Relaxed structures: MgCo6Zn6

One point defect at a time was put into MgCo6Zn6: Co vacancy (site 1 of 2); Co-on-Zn antisite (site 2 of 3). The perfect cell has 26 atoms. Its lattice was held, and the atoms relaxed.

MgCo6Zn6 (Immm), spin-polarized, relaxed in r2SCAN:
{"group": "Immm", "cell": {"a": 4.838, "b": 8.381, "c": 8.442}, "sites": [["Co", "4j", 0, 0.5, 0.259], ["Co", "8k", 0.25, 0.25, 0.25], ["Mg", "2a", 0, 0, 0], ["Zn", "4g", 0, 0.344, 0], ["Zn", "4h", 0, 0.3143, 0.5], ["Zn", "4i", 0, 0, 0.327]]}

MgCo6Zn6 (Immm), spin-polarized, relaxed in PBEsol:
{"group": "Immm", "cell": {"a": 4.806, "b": 8.308, "c": 8.315}, "sites": [["Co", "4h", 0, 0.2605, 0.5], ["Co", "8k", 0.25, 0.25, 0.25], ["Mg", "2a", 0, 0, 0], ["Zn", "4g", 0, 0.3287, 0], ["Zn", "4i", 0, 0, 0.3443], ["Zn", "4j", 0, 0.5, 0.3139]]}

A neutral Co vacancy (site 1 of 2) in MgCo6Zn6 (Immm), 26-atom cell, spin-polarized, relaxed in r2SCAN:
25
Lattice="-2.419 4.2212 -4.1903 2.419 -4.2212 -4.1903 -7.257 -4.2212 4.1903" pbc="T T T"
Mg -2.329 -4.082 -4.19
Co -4.835 -2.26 -4.19
Co -0.002 -2.198 -4.19
Zn -2.42 -1.378 -4.19
Zn -2.273 1.559 -4.19
Zn -4.858 -0.039 -2.875
Zn -4.832 -4.312 -2.652
Zn 0.007 -4.249 -2.562
Co -8.419 -2.171 -2.163
Co -6.086 -2.174 -2.187
Co -3.642 -2.146 -2.083
Co -1.203 -2.141 -2.078
Co -3.622 2.08 -2.112
Co -6 -6.392 -2.028
Co -3.667 -6.395 -2.003
Zn -2.412 -0.028 -1.628
Zn -7.251 -0.091 -1.539
Zn -2.439 -4.26 -1.315
Zn -7.228 -4.218 -1.316
Mg -4.907 -8.281 0
Zn -4.851 -5.486 0
Zn -5.023 -2.656 0
Co -2.434 -2.057 0
Zn -7.228 -4.218 1.316
Co -3.642 -2.146 2.083

A neutral Co vacancy (site 1 of 2) in MgCo6Zn6 (Immm), 26-atom cell, spin-polarized, relaxed in PBEsol:
25
Lattice="-2.4032 4.154 -4.1573 2.4032 -4.154 -4.1573 -7.2096 -4.154 4.1573" pbc="T T T"
Mg -2.322 -4.035 -4.157
Co -4.81 -2.219 -4.157
Co 0.004 -2.166 -4.157
Zn -2.405 -1.353 -4.157
Zn -2.301 1.519 -4.157
Zn -4.828 -0.029 -2.855
Zn -4.797 -4.235 -2.653
Zn 0.001 -4.181 -2.553
Co -8.366 -2.126 -2.126
Co -6.048 -2.137 -2.14
Co -3.619 -2.108 -2.077
Co -1.194 -2.102 -2.072
Co -6.022 2.046 -2.08
Co -3.597 2.052 -2.085
Co -3.644 -6.291 -2.017
Zn -2.402 -0.027 -1.605
Zn -7.2 -0.081 -1.505
Zn -7.188 -4.151 -1.294
Zn -2.425 -4.183 -1.302
Mg -4.87 -8.165 0
Zn -4.81 -5.427 0
Zn -4.929 -2.633 0
Co -2.414 -2.01 0
Zn -7.188 -4.151 1.294
Co -8.366 -2.126 2.126

A neutral Co-on-Zn antisite (site 2 of 3) in MgCo6Zn6 (Immm), 26-atom cell, spin-polarized, relaxed in r2SCAN:
26
Lattice="-2.419 4.2212 -4.1903 2.419 -4.2212 -4.1903 -7.257 -4.2212 4.1903" pbc="T T T"
Mg 0 0 -8.344
Co -1.181 -2.106 -6.289
Co 1.19 -2.1 -6.283
Co 0 0 -5.516
Mg -2.419 -4.221 -4.154
Co -4.841 -2.183 -4.19
Co 0 -2.195 -4.2
Zn -2.404 -1.427 -4.204
Zn -2.402 1.403 -4.204
Zn -4.838 0 -2.869
Zn 0 0 -2.934
Zn -4.877 -4.216 -2.592
Zn 0.039 -4.227 -2.592
Co -8.447 -2.122 -2.093
Co -6.076 -2.115 -2.098
Co -3.626 -2.113 -2.106
Co -1.199 -2.117 -2.102
Zn -7.265 0.015 -1.555
Zn -2.411 -0.015 -1.555
Zn -2.419 -4.221 -1.299
Zn -4.855 -5.624 -0.013
Zn -4.853 -2.794 -0.013
Co -7.257 -2.026 -0.01
Co -2.416 -2.038 0
Co -6.058 -2.104 2.088
Co -3.631 -2.108 2.084

A neutral Co-on-Zn antisite (site 2 of 3) in MgCo6Zn6 (Immm), 26-atom cell, spin-polarized, relaxed in PBEsol:
26
Lattice="-2.4032 4.154 -4.1573 2.4032 -4.154 -4.1573 -7.2096 -4.154 4.1573" pbc="T T T"
Mg 0 0 -8.26
Co -1.176 -2.059 -6.245
Co -1.19 2.054 -6.239
Co 0 0 -5.447
Co -4.808 -2.167 -4.157
Co 0.002 -2.171 -4.163
Zn -2.382 -1.393 -4.178
Zn -2.382 1.373 -4.168
Mg -2.403 -4.154 -4.128
Zn -4.806 0 -2.853
Zn 0 0 -2.928
Zn 0.043 -4.16 -2.554
Zn -4.85 -4.148 -2.554
Co -6.019 -6.208 -2.081
Co -6.033 -2.095 -2.087
Co -3.601 -2.073 -2.094
Co -1.195 -2.08 -2.089
Zn -7.222 -0.003 -1.55
Zn -2.391 0.003 -1.55
Zn -2.403 -4.154 -1.288
Zn -4.828 -5.527 -0.011
Zn -4.827 -2.761 -0.021
Co -7.212 -1.983 -0.005
Co -2.402 -1.987 0
Co -6.015 -2.074 2.069
Co -3.608 -2.081 2.063
